Relaxed structures: Y2AlSi2

In Y2AlSi2, one Si atom in 14 was replaced by Zn, Ga or As. All runs used one cell of 35 atoms, in which the atoms and the lattice relaxed.

Y2AlSi2 (C2/m), relaxed in r2SCAN:
{"group": "C2/m", "cell": {"a": 7.016, "b": 8.751, "c": 4.074, "beta": 125.47}, "sites": [["Al", "2a", 0, 0, 0], ["Si", "4i", 0.2103, 0.5, 0.2105], ["Y", "4h", 0, 0.2893, 0.5]]}

Y2AlSi2 (C2/m), relaxed in PBE:
{"group": "C2/m", "cell": {"a": 7.041, "b": 8.732, "c": 4.075, "beta": 125.32}, "sites": [["Al", "2a", 0, 0, 0], ["Si", "4i", 0.2107, 0.5, 0.211], ["Y", "4h", 0, 0.2891, 0.5]]}

Zn substituting for Si in Y2AlSi2 (C2/m), 1 in 14, relaxed in r2SCAN:
35
Lattice="0 0 -8.7847 2.0403 8.5433 -4.3924 8.1755 -5.6989 0" pbc="T T T"
Y 2.042 5.69 -11.337
Y 6.128 5.69 -11.329
Y 8.169 2.848 -10.632
Y 4.115 2.854 -10.636
Si 6.115 -4.03 -8.785
Si 6.118 -1.628 -8.785
Al 0.012 0.017 -8.785
Al 4.075 0.02 -8.785
Al 8.191 -0.018 -8.785
Zn 2.041 1.607 -8.785
Si 6.147 1.65 -8.785
Si 2.039 4.042 -8.785
Si 6.128 4.046 -8.785
Al 4.07 5.682 -8.785
Si 2.035 7.363 -8.785
Y 8.139 -2.837 -6.93
Y 8.169 2.848 -6.937
Y 4.115 2.854 -6.934
Y 2.044 -0.026 -6.22
Y 6.138 0.002 -6.24
Y 2.042 5.69 -6.233
Y 6.128 5.69 -6.241
Si 8.166 -4.488 -4.392
Al 6.127 -2.845 -4.392
Si 4.093 -1.201 -4.392
Si 8.183 -1.188 -4.392
Si 4.099 1.191 -4.392
Si 8.188 1.211 -4.392
Al 2.042 2.829 -4.392
Al 6.129 2.85 -4.392
Si 4.079 4.475 -4.392
Si 4.083 6.87 -4.392
Y 2.044 -0.026 -2.565
Y 6.138 0.002 -2.545
Y 8.139 -2.837 -1.855

Zn substituting for Si in Y2AlSi2 (C2/m), 1 in 14, relaxed in PBE:
35
Lattice="0 0 -8.7687 2.0407 8.5829 -4.3843 8.1829 -5.7267 0" pbc="T T T"
Y 2.042 5.714 -11.316
Y 4.123 2.87 -10.619
Y 8.177 2.861 -10.615
Si 6.122 -4.053 -8.769
Si 6.123 -1.635 -8.769
Al 0.006 0.009 -8.769
Al 4.083 0.014 -8.769
Al 8.196 -0.02 -8.769
Zn 2.041 1.612 -8.769
Si 6.153 1.657 -8.769
Si 2.04 4.062 -8.769
Si 6.133 4.069 -8.769
Al 4.075 5.709 -8.769
Si 2.037 7.392 -8.769
Y 4.092 -2.865 -6.922
Y 8.141 -2.848 -6.913
Y 4.123 2.87 -6.918
Y 8.177 2.861 -6.923
Y 2.045 -0.029 -6.207
Y 6.141 0.003 -6.23
Y 2.042 5.714 -6.222
Si 8.173 -4.51 -4.384
Al 6.132 -2.859 -4.384
Si 4.096 -1.207 -4.384
Si 8.187 -1.198 -4.384
Si 4.101 1.201 -4.384
Si 8.192 1.216 -4.384
Al 2.043 2.841 -4.384
Al 6.136 2.863 -4.384
Si 4.084 4.495 -4.384
Si 4.084 6.903 -4.384
Y 2.045 -0.029 -2.562
Y 6.141 0.003 -2.539
Y 8.141 -2.848 -1.855
Y 4.092 -2.865 -1.846

Ga substituting for Si in Y2AlSi2 (C2/m), 1 in 14, relaxed in r2SCAN:
35
Lattice="0 0 -8.78 2.0406 8.5492 -4.39 8.1774 -5.703 0" pbc="T T T"
Y 2.039 5.703 -11.329
Y 8.169 2.848 -10.625
Y 4.101 2.855 -10.632
Si 6.128 -4.047 -8.78
Si 6.13 -1.646 -8.78
Al 4.095 0.002 -8.78
Al 8.181 -0.006 -8.78
Ga 2.044 1.614 -8.78
Si 6.138 1.651 -8.78
Si 6.127 4.049 -8.78
Si 2.04 4.07 -8.78
Al 4.08 5.697 -8.78
Si 2.034 7.361 -8.78
Y 4.092 -2.853 -6.934
Y 8.16 -2.847 -6.925
Y 8.169 2.848 -6.935
Y 4.101 2.855 -6.928
Y 2.045 -0.019 -6.216
Y 6.137 -0.001 -6.236
Y 2.039 5.703 -6.231
Si 8.168 -4.499 -4.39
Al 6.131 -2.852 -4.39
Si 4.098 -1.202 -4.39
Si 8.18 -1.197 -4.39
Si 4.096 1.194 -4.39
Si 8.175 1.201 -4.39
Al 2.042 2.842 -4.39
Al 10.212 2.846 -4.39
Al 6.131 2.852 -4.39
Si 4.083 4.494 -4.39
Si 4.086 6.886 -4.39
Y 2.045 -0.019 -2.564
Y 6.137 -0.001 -2.544
Y 8.16 -2.847 -1.854
Y 4.092 -2.853 -1.846

Ga substituting for Si in Y2AlSi2 (C2/m), 1 in 14, relaxed in PBE:
35
Lattice="0 0 -8.7615 2.0402 8.5971 -4.3807 8.1833 -5.7368 0" pbc="T T T"
Y 2.039 5.734 -11.304
Y 4.105 2.874 -10.613
Y 8.173 2.863 -10.604
Si 6.134 -4.073 -8.761
Si 6.134 -1.656 -8.761
Al 4.101 -0.004 -8.761
Al 8.184 -0.008 -8.761
Ga 2.045 1.619 -8.761
Si 6.141 1.658 -8.761
Si 2.04 4.096 -8.761
Si 6.13 4.074 -8.761
Al 4.083 5.729 -8.761
Si 2.034 7.398 -8.761
Y 4.095 -2.87 -6.918
Y 8.162 -2.862 -6.907
Y 4.105 2.874 -6.91
Y 8.173 2.863 -6.919
Y 2.047 -0.022 -6.202
Y 6.14 -0.001 -6.225
Y 2.039 5.734 -6.219
Si 8.173 -4.525 -4.381
Al 6.135 -2.869 -4.381
Si 4.102 -1.211 -4.381
Si 8.185 -1.208 -4.381
Si 4.098 1.204 -4.381
Si 8.177 1.208 -4.381
Al 2.043 2.857 -4.381
Al 6.134 2.868 -4.381
Al 10.213 2.854 -4.381
Si 4.085 4.517 -4.381
Si 4.087 6.927 -4.381
Y 2.047 -0.022 -2.56
Y 6.14 -0.001 -2.536
Y 8.162 -2.862 -1.854
Y 4.095 -2.87 -1.844

As substituting for Si in Y2AlSi2 (C2/m), 1 in 14, relaxed in r2SCAN:
35
Lattice="0 0 -8.7122 2.0278 8.6638 -4.3561 8.1221 -5.7785 0" pbc="T T T"
Y 2.025 5.777 -11.228
Y 4.058 2.9 -10.555
Y 8.123 2.887 -10.552
Si 6.111 -4.115 -8.712
Si 6.116 -1.697 -8.712
Al 4.099 -0.092 -8.712
Al 8.102 0.029 -8.712
As 2.034 1.681 -8.712
Si 6.067 1.681 -8.712
Si 6.086 4.102 -8.712
Si 2.026 4.214 -8.712
Al 4.076 5.796 -8.712
Si 2.036 7.442 -8.712
Y 4.071 -2.889 -6.87
Y 8.126 -2.879 -6.867
Y 4.058 2.9 -6.869
Y 8.123 2.887 -6.872
Y 2.028 -0.006 -6.203
Y 6.08 0.001 -6.202
Y 2.025 5.777 -6.196
Si 8.129 -4.554 -4.356
Al 6.094 -2.884 -4.356
Si 4.061 -1.207 -4.356
Si 8.114 -1.218 -4.356
Si 4.047 1.216 -4.356
Si 8.093 1.199 -4.356
Al 10.11 2.796 -4.356
Al 2.028 2.893 -4.356
Al 6.089 2.885 -4.356
Si 4.068 4.556 -4.356
Si 4.06 6.967 -4.356
Y 2.028 -0.006 -2.509
Y 6.08 0.001 -2.51
Y 4.071 -2.889 -1.843
Y 8.126 -2.879 -1.845

As substituting for Si in Y2AlSi2 (C2/m), 1 in 14, relaxed in PBE:
35
Lattice="0 0 -8.7014 2.0292 8.6943 -4.3507 8.1319 -5.7997 0" pbc="T T T"
Y 2.027 5.797 -11.215
Y 4.065 2.912 -10.543
Y 8.131 2.896 -10.539
Si 6.118 -4.133 -8.701
Si 6.124 -1.703 -8.701
Al 4.105 -0.093 -8.701
Al 8.11 0.029 -8.701
As 2.037 1.685 -8.701
Si 6.074 1.684 -8.701
Si 6.093 4.118 -8.701
Si 2.027 4.226 -8.701
Al 4.082 5.817 -8.701
Si 2.038 7.47 -8.701
Y 4.076 -2.899 -6.861
Y 8.134 -2.89 -6.858
Y 4.065 2.912 -6.86
Y 8.131 2.896 -6.864
Y 2.032 -0.007 -6.194
Y 6.087 0 -6.195
Y 2.027 5.797 -6.188
Si 8.138 -4.571 -4.351
Al 6.101 -2.896 -4.351
Si 4.068 -1.213 -4.351
Si 8.124 -1.225 -4.351
Si 4.052 1.223 -4.351
Si 8.1 1.202 -4.351
Al 10.12 2.804 -4.351
Al 2.03 2.903 -4.351
Al 6.096 2.895 -4.351
Si 4.072 4.571 -4.351
Si 4.063 6.995 -4.351
Y 2.032 -0.007 -2.507
Y 6.087 0 -2.507
Y 4.076 -2.899 -1.84
Y 8.134 -2.89 -1.843
